Relaxed structures: SrIr2

In SrIr2, every Ir atom was replaced by Rh or Pd. Each began in the structure of SrIr2, and the atoms and the lattice relaxed within its symmetry.

SrPd2 (Fd-3m), relaxed in r2SCAN+SOC:
{"group": "Fd-3m", "origin": 2, "cell": {"a": 7.856}, "sites": [["Pd", "16d", 0, 0, 0.5], ["Sr", "8a", 0.125, 0.125, 0.125]]}
